Relaxed structures: YbCuBi

Films of YbCuBi with (10-10) faces were cut to different thicknesses. Each has the bulk's composition, and bare surfaces. The in-plane lattice was held at the bulk's, and all atoms relaxed.

YbCuBi (P63mc), relaxed in r2SCAN:
{"group": "P6_3mc", "cell": {"a": 4.608, "c": 7.543}, "sites": [["Bi", "2b", "1/3", "2/3", 0.7657], ["Cu", "2b", "1/3", "2/3", 0.174], ["Yb", "2a", 0, 0, 0.4975]]}

YbCuBi (P63mc), relaxed in PBEsol:
{"group": "P6_3mc", "cell": {"a": 4.587, "c": 7.328}, "sites": [["Bi", "2b", "1/3", "2/3", 0.7661], ["Cu", "2b", "1/3", "2/3", 0.1736], ["Yb", "2a", 0, 0, 0.4975]]}

YbCuBi (P63mc), relaxed in r2SCAN+D4:
{"group": "P6_3mc", "cell": {"a": 4.593, "c": 7.475}, "sites": [["Bi", "2b", "1/3", "2/3", 0.766], ["Cu", "2b", "1/3", "2/3", 0.1738], ["Yb", "2a", 0, 0, 0.4974]]}

The (10-10) surface of YbCuBi (P63mc), 4.0 Å film, relaxed in r2SCAN:
6
Lattice="4.6079 0 0 0 7.5445 0 0 0 15.6484" pbc="T T F"
Bi 0 5.237 6.439
Cu 0 2.686 6.969
Yb 2.304 0.095 7.273
Yb 2.304 3.867 8.375
Cu 0 6.458 8.679
Bi 0 1.465 9.21

The (10-10) surface of YbCuBi (P63mc), 4.0 Å film, relaxed in PBEsol:
6
Lattice="4.5875 0 0 0 7.3276 0 0 0 15.6484" pbc="T T F"
Bi 0 5.082 6.372
Cu 0 2.569 7.002
Yb 2.294 0.137 7.288
Yb 2.294 3.801 8.361
Cu 0 6.232 8.647
Bi 0 1.418 9.276

The (10-10) surface of YbCuBi (P63mc), 7.9 Å film, relaxed in r2SCAN:
12
Lattice="4.6079 0 0 0 7.5445 0 0 0 19.6211" pbc="T T F"
Bi 0 5.499 6.374
Cu 0 2.887 6.673
Yb 2.304 7.395 7.65
Yb 2.304 3.893 7.975
Bi 0 1.652 8.992
Cu 0 6.027 9.071
Cu 2.304 2.255 10.55
Bi 2.304 5.424 10.629
Yb 0 0.121 11.646
Yb 0 3.623 11.972
Cu 2.304 6.659 12.948
Bi 2.304 1.726 13.247

The (10-10) surface of YbCuBi (P63mc), 7.9 Å film, relaxed in PBEsol:
12
Lattice="4.5875 0 0 0 7.3276 0 0 0 19.6211" pbc="T T F"
Bi 0 5.331 6.374
Cu 0 2.68 6.68
Yb 2.294 7.253 7.594
Yb 2.294 3.752 7.914
Cu 0 5.943 9.047
Bi 0 1.608 9.084
Bi 2.294 5.272 10.537
Cu 2.294 2.279 10.574
Yb 0 0.088 11.707
Yb 0 3.589 12.027
Cu 2.294 6.344 12.941
Bi 2.294 1.667 13.247

The (10-10) surface of YbCuBi (P63mc), 11.9 Å film, relaxed in r2SCAN:
18
Lattice="4.6079 0 0 0 7.5445 0 0 0 23.5937" pbc="T T F"
Bi 0 5.491 6.346
Cu 0 2.851 6.733
Yb 2.304 7.454 7.55
Yb 2.304 3.937 7.937
Cu 0 6.146 9.033
Bi 0 1.608 9.069
Cu 2.304 2.348 10.424
Bi 2.304 5.573 10.517
Yb 0 3.735 11.75
Yb 0 7.507 11.843
Bi 2.304 1.801 13.077
Cu 2.304 6.12 13.17
Bi 0 5.38 14.524
Cu 0 2.374 14.561
Yb 2.304 0.165 15.657
Yb 2.304 3.682 16.044
Cu 0 6.623 16.86
Bi 0 1.719 17.248

The (10-10) surface of YbCuBi (P63mc), 11.9 Å film, relaxed in PBEsol:
18
Lattice="4.5875 0 0 0 7.3276 0 0 0 23.5937" pbc="T T F"
Bi 0.001 5.338 6.357
Cu 0 2.678 6.728
Yb 2.294 7.292 7.542
Yb 2.294 3.8 7.914
Cu 0 5.976 9.034
Bi 0.001 1.565 9.126
Cu 2.294 2.326 10.448
Bi 2.294 5.412 10.495
Yb 0 3.632 11.754
Yb 0 7.296 11.84
Bi 2.294 1.749 13.099
Cu 2.294 5.989 13.146
Bi 0 5.228 14.468
Cu 0 2.312 14.56
Yb 2.294 0.136 15.68
Yb 2.294 3.628 16.052
Cu 0.001 6.342 16.866
Bi 0 1.674 17.236

The (10-10) surface of YbCuBi (P63mc), 15.9 Å film, relaxed in r2SCAN:
24
Lattice="4.6079 0 0 0 7.5445 0 0 0 27.5664" pbc="T T F"
Bi 0.001 5.499 6.34
Cu 0.001 2.881 6.724
Yb 2.305 7.444 7.557
Yb 2.305 3.942 7.968
Bi 0.001 1.619 9.04
Cu 0.001 6.123 9.029
Cu 2.305 2.278 10.451
Bi 2.305 5.607 10.531
Yb 0.001 3.74 11.697
Yb 0.001 0.008 11.776
Bi 2.305 1.73 13.139
Cu 2.305 6.291 13.17
Cu 0.001 2.519 14.396
Bi 0.001 5.502 14.428
Yb 2.305 3.78 15.79
Yb 2.305 7.513 15.869
Bi 0.001 1.834 17.035
Cu 0.001 6.05 17.115
Cu 2.305 2.351 18.537
Bi 2.305 5.391 18.526
Yb 0.001 0.17 19.598
Yb 0.001 3.672 20.009
Cu 2.305 6.653 20.842
Bi 2.305 1.727 21.227

The (10-10) surface of YbCuBi (P63mc), 15.9 Å film, relaxed in PBEsol:
24
Lattice="4.5875 0 0 0 7.3276 0 0 0 27.5664" pbc="T T F"
Bi 0 5.351 6.353
Cu 0.001 2.702 6.727
Yb 2.294 7.296 7.555
Yb 2.294 3.812 7.927
Cu 0.001 5.971 9.032
Bi 0.001 1.58 9.115
Cu 2.294 2.316 10.467
Bi 2.294 5.42 10.505
Yb 0.001 3.644 11.748
Yb 0.001 7.313 11.796
Bi 2.294 1.678 13.128
Cu 2.294 6.051 13.147
Cu 0.001 2.387 14.42
Bi 0.001 5.342 14.438
Yb 2.294 3.649 15.771
Yb 2.294 7.308 15.818
Bi 0.001 1.757 17.062
Cu 0.001 5.98 17.099
Cu 2.294 2.307 18.534
Bi 2.294 5.244 18.452
Yb 0.001 0.148 19.639
Yb 0.001 3.633 20.011
Cu 2.294 6.366 20.84
Bi 2.294 1.687 21.213

The (10-10) surface of YbCuBi (P63mc), 15.9 Å film, relaxed in r2SCAN+D4:
24
Lattice="4.5924 0 0 0 7.4776 0 0 0 27.5664" pbc="T T F"
Bi 0.001 5.449 6.344
Cu 0.001 2.816 6.727
Yb 2.297 7.404 7.541
Yb 2.297 3.902 7.956
Cu 0.001 6.089 9.033
Bi 0.001 1.606 9.069
Cu 2.297 2.302 10.462
Bi 2.297 5.543 10.524
Yb 0.001 3.713 11.719
Yb 0.001 7.477 11.784
Bi 2.297 1.711 13.135
Cu 2.297 6.211 13.161
Cu 0.001 2.472 14.406
Bi 0.001 5.45 14.431
Yb 2.297 3.738 15.782
Yb 2.297 7.452 15.847
Bi 0.001 1.804 17.042
Cu 0.001 6.041 17.104
Cu 2.297 2.35 18.533
Bi 2.297 5.345 18.497
Yb 0.001 0.163 19.611
Yb 0.001 3.665 20.026
Cu 2.297 6.555 20.84
Bi 2.297 1.71 21.222
